Relaxed structures: Sc2InGa2N5

In Sc2InGa2N5, one Ga atom in 8 (site 2 of 2) was replaced by Cd or Sn. All runs used one cell of 40 atoms, in which the atoms and the lattice relaxed.

Sc2InGa2N5 (R3m), relaxed in PBEsol (VASP):
{"group": "R3m", "cell": {"a": 3.144, "c": 37.701}, "sites": [["Ga", "3a", 0, 0, 0.0024], ["Ga", "3a", 0, 0, 0.7989], ["In", "3a", 0, 0, 0.6006], ["N", "3a", 0, 0, 0.101], ["N", "3a", 0, 0, 0.3048], ["N", "3a", 0, 0, 0.4969], ["N", "3a", 0, 0, 0.7004], ["N", "3a", 0, 0, 0.8972], ["Sc", "3a", 0, 0, 0.1971], ["Sc", "3a", 0, 0, 0.4006]]}

Cd substituting for Ga (site 2 of 2) in Sc2InGa2N5 (R3m), 1 in 8, relaxed in r2SCAN (VASP):
{"group": "R3m", "cell": {"a": 6.35, "c": 38.109}, "sites": [["Cd", "3a", 0, 0, 0.2989], ["Ga", "3a", 0, 0, 0.5025], ["Ga", "9b", 0.1668, 0.3337, 0.6321], ["Ga", "9b", 0.1672, 0.3343, 0.8354], ["In", "3a", 0, 0, 0.101], ["In", "9b", 0.0007, 0.5003, 0.101], ["N", "3a", 0, 0, 0.2], ["N", "3a", 0, 0, 0.3976], ["N", "3a", 0, 0, 0.6011], ["N", "3a", 0, 0, 0.8046], ["N", "3a", 0, 0, 0.9969], ["N", "9b", 0.0005, 0.5002, 0.8046], ["N", "9b", 0.0036, 0.5018, 0.1992], ["N", "9b", 0.0174, 0.5087, 0.5991], ["N", "9b", 0.1681, 0.3361, 0.7318], ["N", "9b", 0.1752, 0.3504, 0.3322], ["Sc", "3a", 0, 0, 0.699], ["Sc", "3a", 0, 0, 0.8987], ["Sc", "9b", 0.0006, 0.5003, 0.9007], ["Sc", "9b", 0.1669, 0.3338, 0.0305]]}

Cd substituting for Ga (site 2 of 2) in Sc2InGa2N5 (R3m), 1 in 8, relaxed in PBEsol (VASP):
{"group": "R3m", "cell": {"a": 6.329, "c": 37.861}, "sites": [["Cd", "3a", 0, 0, 0.2989], ["Ga", "3a", 0, 0, 0.5028], ["Ga", "9b", 0.1668, 0.3336, 0.6321], ["Ga", "9b", 0.1671, 0.3343, 0.8356], ["In", "3a", 0, 0, 0.1008], ["In", "9b", 0.0007, 0.5004, 0.1008], ["N", "3a", 0, 0, 0.2004], ["N", "3a", 0, 0, 0.3972], ["N", "3a", 0, 0, 0.6009], ["N", "3a", 0, 0, 0.8047], ["N", "3a", 0, 0, 0.997], ["N", "9b", 0.0004, 0.5002, 0.8047], ["N", "9b", 0.0037, 0.5018, 0.1995], ["N", "9b", 0.0171, 0.5085, 0.599], ["N", "9b", 0.1682, 0.3364, 0.7314], ["N", "9b", 0.1751, 0.3502, 0.3323], ["Sc", "3a", 0, 0, 0.699], ["Sc", "3a", 0, 0, 0.8987], ["Sc", "9b", 0.0009, 0.5005, 0.9009], ["Sc", "9b", 0.167, 0.3341, 0.0303]]}

Sn substituting for Ga (site 2 of 2) in Sc2InGa2N5 (R3m), 1 in 8, relaxed in r2SCAN (VASP):
{"group": "R3m", "cell": {"a": 6.32, "c": 38.32}, "sites": [["Ga", "3a", 0, 0, 0.9984], ["Ga", "9b", 0.1667, 0.3334, 0.5344], ["Ga", "9b", 0.1667, 0.3335, 0.3314], ["In", "3a", 0, 0, 0.3986], ["In", "9b", 0.1667, 0.3333, 0.7322], ["N", "3a", 0, 0, 0.102], ["N", "3a", 0, 0, 0.3004], ["N", "3a", 0, 0, 0.5035], ["N", "3a", 0, 0, 0.6953], ["N", "3a", 0, 0, 0.8987], ["N", "9b", 0, 0.5, 0.1019], ["N", "9b", 0.0001, 0.5, 0.6952], ["N", "9b", 0.0003, 0.5002, 0.3004], ["N", "9b", 0.0033, 0.5016, 0.5031], ["N", "9b", 0.1682, 0.3364, 0.2325], ["Sc", "3a", 0, 0, 0.6001], ["Sc", "3a", 0, 0, 0.802], ["Sc", "9b", 0.0034, 0.5017, 0.6009], ["Sc", "9b", 0.1684, 0.3367, 0.1346], ["Sn", "3a", 0, 0, 0.2011]]}

Sn substituting for Ga (site 2 of 2) in Sc2InGa2N5 (R3m), 1 in 8, relaxed in PBEsol (VASP):
{"group": "R3m", "cell": {"a": 6.299, "c": 38.115}, "sites": [["Ga", "3a", 0, 0, 0.0018], ["Ga", "9b", 0, 0.5, 0.799], ["Ga", "9b", 0.0001, 0.5, 0.0021], ["In", "3a", 0, 0, 0.6012], ["In", "9b", 0, 0.5, 0.6009], ["N", "3a", 0, 0, 0.1011], ["N", "3a", 0, 0, 0.3048], ["N", "3a", 0, 0, 0.4966], ["N", "3a", 0, 0, 0.6999], ["N", "3a", 0, 0, 0.8976], ["N", "9b", 0.0036, 0.5018, 0.1006], ["N", "9b", 0.1667, 0.3334, 0.2311], ["N", "9b", 0.1668, 0.3336, 0.6382], ["N", "9b", 0.1668, 0.3337, 0.0332], ["N", "9b", 0.1686, 0.3372, 0.8305], ["Sc", "3a", 0, 0, 0.198], ["Sc", "3a", 0, 0, 0.3999], ["Sc", "9b", 0.0033, 0.5017, 0.1986], ["Sc", "9b", 0.1684, 0.3368, 0.7326], ["Sn", "3a", 0, 0, 0.7989]]}
